Relaxed structures: Cu3NbTe4

In Cu3NbTe4, every Cu atom was replaced by Li or Au. Each began in the structure of Cu3NbTe4, and the atoms and the lattice relaxed within its symmetry.

Cu3NbTe4 (P-43m), relaxed in r2SCAN (our DFT code):
{"group": "P-43m", "cell": {"a": 5.962}, "sites": [["Cu", "3c", 0, 0.5, 0.5], ["Nb", "1b", 0.5, 0.5, 0.5], ["Te", "4e", 0.2434, 0.2434, 0.2434]]}

Cu3NbTe4 (P-43m), relaxed in LDA (GPAW):
{"group": "P-43m", "cell": {"a": 5.778}, "sites": [["Cu", "3c", 0, 0.5, 0.5], ["Nb", "1b", 0.5, 0.5, 0.5], ["Te", "4e", 0.2378, 0.2378, 0.2378]]}

Cu3NbTe4 (P-43m), relaxed in r2SCAN+SOC (our DFT code):
{"group": "P-43m", "cell": {"a": 5.962}, "sites": [["Cu", "3c", 0, 0.5, 0.5], ["Nb", "1b", 0.5, 0.5, 0.5], ["Te", "4e", 0.2432, 0.2432, 0.2432]]}

Li3NbTe4 (P-43m), relaxed in r2SCAN (our DFT code):
{"group": "P-43m", "cell": {"a": 6.636}, "sites": [["Li", "3c", 0, 0.5, 0.5], ["Nb", "1b", 0.5, 0.5, 0.5], ["Te", "4e", 0.2715, 0.2715, 0.2715]]}

Li3NbTe4 (P-43m), relaxed in r2SCAN+SOC (our DFT code):
{"group": "P-43m", "cell": {"a": 6.634}, "sites": [["Li", "3c", 0, 0.5, 0.5], ["Nb", "1b", 0.5, 0.5, 0.5], ["Te", "4e", 0.2712, 0.2712, 0.2712]]}

Au3NbTe4 (P-43m), relaxed in LDA (GPAW):
{"group": "P-43m", "cell": {"a": 6.117}, "sites": [["Au", "3c", 0, 0.5, 0.5], ["Nb", "1b", 0.5, 0.5, 0.5], ["Te", "4e", 0.245, 0.245, 0.245]]}

Au3NbTe4 (P-43m), relaxed in r2SCAN+SOC (our DFT code):
{"group": "P-43m", "cell": {"a": 6.256}, "sites": [["Au", "3c", 0, 0.5, 0.5], ["Nb", "1b", 0.5, 0.5, 0.5], ["Te", "4e", 0.2488, 0.2488, 0.2488]]}
